Relaxed structures: MnPt3Cu

Films of MnPt3Cu were cut with (001), (010) or (110) faces. Each has the bulk's composition, and bare surfaces. Indices refer to the conventional cell of the ordered crystal (Cmcm). On the tetragonal axes of the simpler crystal in which Mn and Cu aren't told apart, (001) is of the type {110}, (010) is of the type {001} and (110) is of the type {112}. The in-plane lattice was held at the bulk's, and all atoms relaxed.

The (010) surface of MnPt3Cu (Cmcm), 9.2 Å film, spin-polarized, not the ground state, relaxed in r2SCAN:
10
Lattice="3.9031 0 0 0 3.9192 0 0 0 20.2012" pbc="T T F"
Pt 2.927 0 6.475
Pt 0.976 1.96 6.476
Mn 0.976 0 8.238
Cu 2.927 1.96 8.247
Pt 2.927 0 10.102
Pt 0.976 1.96 10.1
Cu 0.976 0 11.955
Mn 2.927 1.96 11.963
Pt 2.927 0 13.726
Pt 0.976 1.96 13.726

The (010) surface of MnPt3Cu (Cmcm), 9.2 Å film, spin-polarized, not the ground state, relaxed in PBEsol:
10
Lattice="3.8625 0 0 0 3.88 0 0 0 20.2012" pbc="T T F"
Pt 0.966 1.94 6.549
Pt 2.897 0 6.55
Mn 0.966 0 8.266
Cu 2.897 1.94 8.283
Pt 2.897 0 10.1
Pt 0.966 1.94 10.102
Cu 0.966 0 11.918
Mn 2.897 1.94 11.935
Pt 2.897 0 13.652
Pt 0.966 1.94 13.651

The (110) surface of MnPt3Cu (Cmcm), 7.6 Å film, spin-polarized, not the ground state, relaxed in r2SCAN:
20
Lattice="3.9031 0 0 0 9.5785 0 0 0 20.1703" pbc="T T F"
Pt 2.927 8.6 6.616
Mn 0.976 6.794 6.837
Pt 2.927 4.923 7.315
Cu 0.976 3.191 7.613
Pt 2.927 1.486 7.998
Pt 0.976 9.078 8.352
Cu 2.927 7.185 8.739
Pt 0.976 5.405 9.139
Mn 2.927 3.59 9.555
Pt 0.976 1.836 9.907
Pt 2.927 9.362 10.263
Mn 0.976 7.608 10.615
Pt 2.927 5.793 11.032
Cu 0.976 4.013 11.431
Pt 2.927 2.12 11.818
Pt 0.976 0.133 12.172
Cu 2.927 8.007 12.558
Pt 0.976 6.275 12.856
Mn 2.927 4.404 13.333
Pt 0.976 2.598 13.554

The (110) surface of MnPt3Cu (Cmcm), 7.6 Å film, spin-polarized, not the ground state, relaxed in PBEsol:
20
Lattice="3.8625 0 0 0 9.436 0 0 0 20.1703" pbc="T T F"
Pt 2.897 8.403 6.623
Mn 0.966 6.701 6.91
Pt 2.897 4.895 7.317
Cu 0.966 3.144 7.597
Pt 2.897 1.432 7.993
Pt 0.966 8.935 8.371
Cu 2.897 7.092 8.781
Pt 0.966 5.316 9.152
Mn 2.897 3.531 9.513
Pt 0.966 1.821 9.877
Pt 2.897 9.211 10.294
Mn 0.966 7.5 10.657
Pt 2.897 5.715 11.019
Cu 0.966 3.94 11.39
Pt 2.897 2.096 11.799
Pt 0.966 0.163 12.177
Cu 2.897 7.887 12.573
Pt 0.966 6.136 12.854
Mn 2.897 4.331 13.261
Pt 0.966 2.628 13.548
